Relaxed structures: MgLaRhSi2

In MgLaRhSi2, one Si atom in 10 was replaced by Al, Sb or Bi. All runs used one cell of 25 atoms, in which the atoms and the lattice relaxed.

MgLaRhSi2 (I-4m2), relaxed in PBEsol:
{"group": "I-4m2", "cell": {"a": 4.121, "c": 10.815}, "sites": [["La", "2a", 0, 0, 0], ["Mg", "2d", 0, 0.5, 0.75], ["Rh", "2c", 0, 0.5, 0.25], ["Si", "4e", 0, 0, 0.3888]]}

MgLaRhSi2 (I-4m2), relaxed in r2SCAN+SOC:
{"group": "I-4m2", "cell": {"a": 4.168, "c": 10.853}, "sites": [["La", "2a", 0, 0, 0], ["Mg", "2d", 0, 0.5, 0.75], ["Rh", "2c", 0, 0.5, 0.25], ["Si", "4e", 0, 0, 0.3881]]}

MgLaRhSi2 (I-4m2), relaxed in HISS:
{"group": "I-4m2", "cell": {"a": 4.137, "c": 10.847}, "sites": [["La", "2a", 0, 0, 0], ["Mg", "2d", 0, 0.5, 0.75], ["Rh", "2c", 0, 0.5, 0.25], ["Si", "4e", 0, 0, 0.3892]]}

MgLaRhSi2 (I-4m2), relaxed in HSE06:
{"group": "I-4m2", "cell": {"a": 4.141, "c": 10.871}, "sites": [["La", "2a", 0, 0, 0], ["Mg", "2d", 0, 0.5, 0.75], ["Rh", "2c", 0, 0.5, 0.25], ["Si", "4e", 0, 0, 0.389]]}

Al substituting for Si in MgLaRhSi2 (I-4m2), 1 in 10, relaxed in r2SCAN:
25
Lattice="-2.1013 6.24 -5.453 -6.3015 -2.0792 -5.453 -2.1013 6.24 5.453" pbc="T T T"
La -8.386 4.147 -10.877
Mg -6.302 4.161 -8.162
Rh -8.414 6.23 -8.161
La -6.29 2.095 -5.433
La -6.315 6.226 -5.433
Si -4.207 -0.006 -4.234
Si -8.4 4.155 -4.245
Si -4.205 4.166 -4.245
Si -8.397 8.327 -4.234
Si -4.202 8.32 -4.21
Mg -4.268 2.083 -2.76
Rh -2.104 4.202 -2.769
Mg -8.337 6.238 -2.76
Rh -6.302 4.161 -2.72
Mg -4.213 6.237 -2.713
Rh -6.291 8.332 -2.708
Al -2.101 2.08 -1.286
Si -6.301 2.074 -1.212
Si -6.304 6.248 -1.212
Si -2.103 6.221 -1.226
Si -6.301 10.419 -1.226
La -4.218 4.174 0.029
La -4.202 8.32 0.032
Mg -2.09 4.163 2.74
Rh -4.199 6.198 2.684

Al substituting for Si in MgLaRhSi2 (I-4m2), 1 in 10, relaxed in PBEsol:
25
Lattice="-2.0747 6.1725 -5.4376 -6.2228 -2.0571 -5.4376 -2.0747 6.1725 5.4376" pbc="T T T"
La -8.28 4.1 -10.846
Mg -6.223 4.115 -8.138
Rh -8.306 6.161 -8.141
La -6.211 2.074 -5.414
La -6.236 6.156 -5.414
Si -4.157 -0.008 -4.232
Si -8.295 4.111 -4.241
Si -4.152 4.12 -4.241
Si -8.289 8.239 -4.232
Si -4.149 8.23 -4.198
Mg -4.204 2.058 -2.754
Rh -2.076 4.157 -2.766
Mg -8.242 6.172 -2.754
Rh -6.223 4.115 -2.716
Mg -4.161 6.166 -2.703
Rh -6.215 8.242 -2.703
Al -2.074 2.058 -1.263
Si -6.217 2.051 -1.202
Si -6.229 6.18 -1.202
Si -2.077 6.153 -1.212
Si -6.222 10.307 -1.212
La -4.166 4.131 0.029
La -4.149 8.23 0.023
Mg -2.062 4.122 2.735
Rh -4.148 6.131 2.671

Al substituting for Si in MgLaRhSi2 (I-4m2), 1 in 10, relaxed in r2SCAN+SOC:
25
Lattice="-2.1006 6.2403 -5.4513 -6.301 -2.0798 -5.4513 -2.1006 6.2403 5.4513" pbc="T T T"
La -8.385 4.147 -10.875
Mg -6.301 4.16 -8.16
Rh -8.415 6.229 -8.16
La -6.29 2.096 -5.43
La -6.312 6.225 -5.43
Si -4.206 -0.007 -4.233
Si -8.399 4.156 -4.243
Si -4.204 4.165 -4.243
Si -8.396 8.327 -4.233
Si -4.201 8.32 -4.207
Mg -4.27 2.082 -2.76
Rh -2.103 4.199 -2.767
Mg -8.333 6.239 -2.76
Rh -6.301 4.16 -2.719
Mg -4.211 6.236 -2.711
Rh -6.289 8.332 -2.709
Al -2.1 2.08 -1.288
Si -6.302 2.073 -1.212
Si -6.301 6.248 -1.212
Si -2.101 6.223 -1.225
Si -6.301 10.418 -1.225
La -4.217 4.174 0.028
La -4.201 8.32 0.033
Mg -2.09 4.164 2.74
Rh -4.199 6.202 2.684

Al substituting for Si in MgLaRhSi2 (I-4m2), 1 in 10, relaxed in HSE06:
25
Lattice="-2.0878 6.1992 -5.4652 -6.2612 -2.0656 -5.4652 -2.0878 6.1992 5.4652" pbc="T T T"
La -8.332 4.117 -10.898
Mg -6.262 4.133 -8.179
Rh -8.361 6.186 -8.177
La -6.248 2.083 -5.443
La -6.276 6.184 -5.443
Si -4.18 -0.007 -4.253
Si -8.346 4.128 -4.265
Si -4.178 4.138 -4.265
Si -8.344 8.273 -4.253
Si -4.175 8.266 -4.236
Mg -4.245 2.068 -2.77
Rh -2.092 4.175 -2.776
Mg -8.279 6.198 -2.77
Rh -6.262 4.133 -2.725
Mg -4.187 6.198 -2.719
Rh -6.251 8.28 -2.711
Al -2.087 2.067 -1.288
Si -6.259 2.06 -1.204
Si -6.265 6.207 -1.204
Si -2.089 6.178 -1.217
Si -6.261 10.354 -1.217
La -4.192 4.149 0.032
La -4.175 8.266 0.033
Mg -2.075 4.134 2.746
Rh -4.171 6.157 2.689

Sb substituting for Si in MgLaRhSi2 (I-4m2), 1 in 10, relaxed in r2SCAN:
25
Lattice="-2.0909 6.3367 -5.4676 -6.2712 -2.1118 -5.4676 -2.0909 6.3367 5.4676" pbc="T T T"
La -8.346 4.206 -10.899
Mg -6.272 4.225 -8.207
Rh -8.362 6.364 -8.177
Si -8.364 4.253 -6.716
La -6.263 2.138 -5.483
La -6.28 6.312 -5.483
Si -4.181 4.231 -4.285
Si -4.194 0 -4.223
Si -8.349 8.449 -4.223
Si -4.182 8.449 -4.006
Mg -4.331 2.146 -2.804
Rh -2.09 4.383 -2.832
Mg -8.212 6.303 -2.804
Rh -6.272 4.225 -2.743
Mg -4.215 6.251 -2.709
Rh -6.272 8.423 -2.709
Sb -2.091 2.112 -1.267
Si -6.28 2.114 -1.174
Si -6.264 6.336 -1.174
Si -6.271 10.534 -1.248
La -4.197 4.244 0.036
La -4.182 8.449 0.006
Si -2.091 6.331 1.182
Rh -4.182 6.179 2.636
Mg -2.057 4.31 2.758

Sb substituting for Si in MgLaRhSi2 (I-4m2), 1 in 10, relaxed in PBEsol:
25
Lattice="-2.0669 6.2626 -5.4467 -6.2009 -2.0876 -5.4467 -2.0669 6.2626 5.4467" pbc="T T T"
La -8.25 4.156 -10.863
Mg -6.201 4.175 -8.174
Rh -8.263 6.282 -8.145
Si -8.27 4.199 -6.678
La -6.191 2.112 -5.455
La -6.211 6.238 -5.455
Si -4.132 4.184 -4.272
Si -4.146 -0.003 -4.22
Si -8.256 8.353 -4.22
Si -4.134 8.35 -4.013
Mg -4.263 2.115 -2.797
Rh -2.064 4.314 -2.814
Mg -8.138 6.235 -2.797
Rh -6.201 4.175 -2.729
Mg -4.164 6.186 -2.699
Rh -6.206 8.331 -2.698
Si -6.203 2.089 -1.171
Sb -2.067 2.088 -1.239
Si -6.198 6.261 -1.171
Si -6.199 10.414 -1.231
La -4.151 4.194 0.031
La -4.134 8.35 0.001
Si -2.069 6.254 1.175
Rh -4.137 6.123 2.633
Mg -2.037 4.252 2.748

Sb substituting for Si in MgLaRhSi2 (I-4m2), 1 in 10, relaxed in r2SCAN+SOC:
25
Lattice="-2.0904 6.3316 -5.4694 -6.2715 -2.1106 -5.4694 -2.0904 6.3316 5.4694" pbc="T T T"
La -8.346 4.202 -10.902
Mg -6.271 4.221 -8.21
Rh -8.363 6.358 -8.18
Si -8.363 4.249 -6.717
La -6.264 2.135 -5.483
La -6.279 6.307 -5.483
Si -4.18 4.227 -4.288
Si -4.194 0 -4.227
Si -8.349 8.442 -4.227
Si -4.181 8.442 -4.008
Mg -4.331 2.143 -2.805
Rh -2.088 4.379 -2.831
Mg -8.212 6.299 -2.805
Rh -6.271 4.221 -2.742
Mg -4.215 6.246 -2.71
Rh -6.27 8.416 -2.71
Sb -2.09 2.111 -1.267
Si -6.279 2.112 -1.174
Si -6.263 6.33 -1.174
Si -6.27 10.525 -1.248
La -4.197 4.24 0.036
La -4.181 8.442 0.006
Si -2.092 6.326 1.181
Rh -4.183 6.173 2.638
Mg -2.057 4.307 2.76

Sb substituting for Si in MgLaRhSi2 (I-4m2), 1 in 10, relaxed in HSE06:
25
Lattice="-2.0772 6.2997 -5.471 -6.2282 -2.0988 -5.471 -2.0772 6.2997 5.471" pbc="T T T"
La -8.288 4.182 -10.913
Mg -6.229 4.201 -8.211
Rh -8.308 6.321 -8.185
Si -8.307 4.229 -6.707
La -6.222 2.126 -5.484
La -6.237 6.275 -5.484
Si -4.15 4.208 -4.294
Si -4.163 0 -4.235
Si -8.296 8.401 -4.235
Si -4.154 8.4 -4.034
Mg -4.301 2.132 -2.805
Rh -2.076 4.349 -2.821
Mg -8.157 6.269 -2.805
Rh -6.229 4.201 -2.746
Mg -4.184 6.221 -2.713
Rh -6.228 8.38 -2.714
Sb -2.077 2.1 -1.259
Si -6.238 2.095 -1.168
Si -6.221 6.306 -1.168
Si -6.229 10.472 -1.236
La -4.17 4.219 0.029
La -4.154 8.4 0.012
Si -2.081 6.292 1.177
Rh -4.155 6.151 2.65
Mg -2.046 4.279 2.758

Bi substituting for Si in MgLaRhSi2 (I-4m2), 1 in 10, relaxed in r2SCAN:
25
Lattice="-2.0963 6.3671 -5.4827 -6.2864 -2.1216 -5.4827 -2.0963 6.3671 5.4827" pbc="T T T"
La -8.358 4.219 -10.918
Mg -6.287 4.245 -8.23
Rh -8.381 6.403 -8.184
Si -8.387 4.281 -6.743
La -6.273 2.16 -5.504
La -6.302 6.331 -5.504
Si -4.191 4.254 -4.31
Si -4.21 0.003 -4.224
Si -8.365 8.487 -4.224
Si -4.192 8.49 -3.951
Rh -2.098 4.471 -2.88
Mg -4.394 2.171 -2.829
Rh -6.287 4.245 -2.753
Mg -8.181 6.32 -2.829
Mg -4.244 6.262 -2.711
Rh -6.29 8.455 -2.701
Bi -2.096 2.123 -1.294
Si -6.283 10.577 -1.26
Si -6.297 2.12 -1.157
Si -6.277 6.37 -1.157
La -4.216 4.272 0.047
La -4.192 8.49 0.01
Si -2.097 6.358 1.172
Rh -4.19 6.141 2.603
Mg -2.044 4.35 2.772

Bi substituting for Si in MgLaRhSi2 (I-4m2), 1 in 10, relaxed in PBEsol:
25
Lattice="-2.0724 6.2925 -5.461 -6.2168 -2.0973 -5.461 -2.0724 6.2925 5.461" pbc="T T T"
Mg -6.217 4.195 -8.195
Rh -8.281 6.318 -8.151
Si -8.294 4.225 -6.704
La -6.2 2.135 -5.473
La -6.234 6.256 -5.473
La -10.334 10.46 -5.419
Si -4.142 4.207 -4.296
Si -4.163 0 -4.222
Si -8.271 8.391 -4.222
Si -4.145 8.39 -3.959
Rh -2.072 4.397 -2.86
Mg -4.32 2.138 -2.823
Mg -8.114 6.252 -2.823
Rh -6.217 4.195 -2.738
Mg -4.191 6.196 -2.7
Rh -6.226 8.364 -2.69
Bi -2.072 2.098 -1.26
Si -6.219 2.096 -1.158
Si -6.215 6.294 -1.158
Si -6.212 10.458 -1.243
La -4.172 4.223 0.042
La -4.145 8.39 0.003
Si -2.075 6.281 1.165
Rh -4.145 6.091 2.601
Mg -2.026 4.291 2.761

Bi substituting for Si in MgLaRhSi2 (I-4m2), 1 in 10, relaxed in r2SCAN+SOC:
25
Lattice="-2.0945 6.363 -5.4853 -6.2837 -2.1211 -5.4853 -2.0945 6.363 5.4853" pbc="T T T"
La -8.355 4.215 -10.922
Mg -6.284 4.242 -8.235
Rh -8.375 6.399 -8.187
Si -8.382 4.277 -6.746
La -6.271 2.157 -5.503
La -6.296 6.327 -5.503
Si -4.188 4.249 -4.315
Si -4.207 0.002 -4.23
Si -8.36 8.482 -4.23
Si -4.189 8.484 -3.944
Rh -2.094 4.469 -2.882
Mg -4.385 2.167 -2.831
Rh -6.284 4.242 -2.753
Mg -8.182 6.317 -2.831
Mg -4.241 6.253 -2.711
Rh -6.287 8.448 -2.702
Bi -2.095 2.121 -1.291
Si -6.28 10.57 -1.261
Si -6.291 2.12 -1.159
Si -6.277 6.364 -1.159
La -4.212 4.269 0.049
La -4.189 8.484 0.004
Si -2.096 6.356 1.171
Rh -4.189 6.136 2.603
Mg -2.042 4.352 2.774

Bi substituting for Si in MgLaRhSi2 (I-4m2), 1 in 10, relaxed in HISS:
25
Lattice="-2.0806 6.3237 -5.4727 -6.2349 -2.1056 -5.4727 -2.0806 6.3237 5.4727" pbc="T T T"
Mg -6.237 4.217 -8.216
Rh -8.32 6.351 -8.175
Si -8.32 4.254 -6.716
La -6.224 2.146 -5.489
La -6.25 6.288 -5.489
La -10.37 10.516 -5.436
Si -4.152 4.226 -4.31
Si -4.171 0.004 -4.228
Si -8.303 8.431 -4.228
Si -4.16 8.432 -3.978
Rh -2.081 4.435 -2.855
Mg -4.362 2.154 -2.821
Rh -6.237 4.217 -2.75
Mg -8.112 6.281 -2.821
Mg -4.206 6.227 -2.71
Rh -6.234 8.407 -2.702
Bi -2.079 2.108 -1.284
Si -6.235 10.505 -1.243
Si -6.25 2.094 -1.147
Si -6.224 6.34 -1.147
La -4.185 4.243 0.036
La -4.16 8.432 0.021
Si -2.087 6.314 1.163
Rh -4.158 6.106 2.618
Mg -2.034 4.313 2.763

Bi substituting for Si in MgLaRhSi2 (I-4m2), 1 in 10, relaxed in HSE06:
25
Lattice="-2.0832 6.3296 -5.4857 -6.2435 -2.1079 -5.4857 -2.0832 6.3296 5.4857" pbc="T T T"
Mg -6.245 4.221 -8.234
Rh -8.328 6.358 -8.193
Si -8.331 4.257 -6.734
La -6.232 2.148 -5.502
La -6.259 6.294 -5.502
La -10.383 10.525 -5.447
Si -4.158 4.231 -4.318
Si -4.177 0.003 -4.236
Si -8.313 8.439 -4.236
Si -4.165 8.44 -3.982
Rh -2.084 4.435 -2.866
Mg -4.363 2.155 -2.83
Rh -6.245 4.221 -2.756
Mg -8.128 6.287 -2.83
Mg -4.212 6.232 -2.715
Rh -6.246 8.414 -2.708
Bi -2.082 2.11 -1.285
Si -6.256 2.1 -1.153
Si -6.235 6.342 -1.153
Si -6.243 10.515 -1.248
La -4.191 4.247 0.038
La -4.165 8.44 0.016
Si -2.089 6.319 1.168
Rh -4.164 6.115 2.62
Mg -2.036 4.318 2.771
